Crystal record: KO4I (F-43m)

This crystal was modelled from RbO4I (F-43m; itself made from CsO4Cl by substitution) by replacing Rb by K.

We optimised the atoms and lattice with plane-wave PBE in GPAW, keeping the symmetry. We then ran the hybrid PBE0 (VASP) and LAK (VASP) on the result. For comparison we relaxed it with the machine-learned potential MACE-MPA-0.

Computing times, on virtual CPUs of a shared server
Method | k-points | One run
PBE (GPAW) | 6×6×6 | 60 s on 2 CPUs
LAK (VASP) | 6×6×6 | not given
PBE0 (VASP) | 3×3×3 | not given
MACE-MPA-0 | n/a | under 1 s on 1 CPU
One run is the wall time to compute the 6-atom cell from scratch, at fixed geometry with those k-points, plus any analysis of its bands, orbitals and charges, which differs between methods.

A machine-learned potential finds that this structure, once disturbed, distorts and gains at least 94 meV per atom. Spin-orbit coupling is left out of the properties listed below, though the crystal holds I. The formation energy's elemental references include the I2 molecule.

Property | Method and value
Band gap (eV) | PBE gives 2.12, PBE0 gives 4.51, LAK gives 2.56
Formation energy (eV/atom) | PBE gives −0.423, MACE-MPA-0 gives −0.788
Volume per atom (Å³) | PBE gives 25.04, MACE-MPA-0 gives 23.97
Highest TO phonon at Γ (cm⁻¹) | PBE gives 802, MACE-MPA-0 gives 797

In PBE the gap is direct; the valence edge is mainly O p; the conduction edge is mainly O p and I s.

A sample of this composition has been made, with a cell that fits I41/a (de Waal et al., 1996).

At 0 K, PBE finds it unstable, with imaginary vibration at the zone centre (down to 109i cm⁻¹).

The crystal is cubic (F-43m). Its primitive cell in extended XYZ format, in Å:
6
Lattice="0 4.2195 4.2195 4.2195 0 4.2195 4.2195 4.2195 0" pbc="T T T"
O 5.271 7.387 5.271
O 5.271 5.271 7.387
O 7.387 7.387 7.387
O 7.387 5.271 5.271
K 2.11 2.11 2.11
I 6.329 6.329 6.329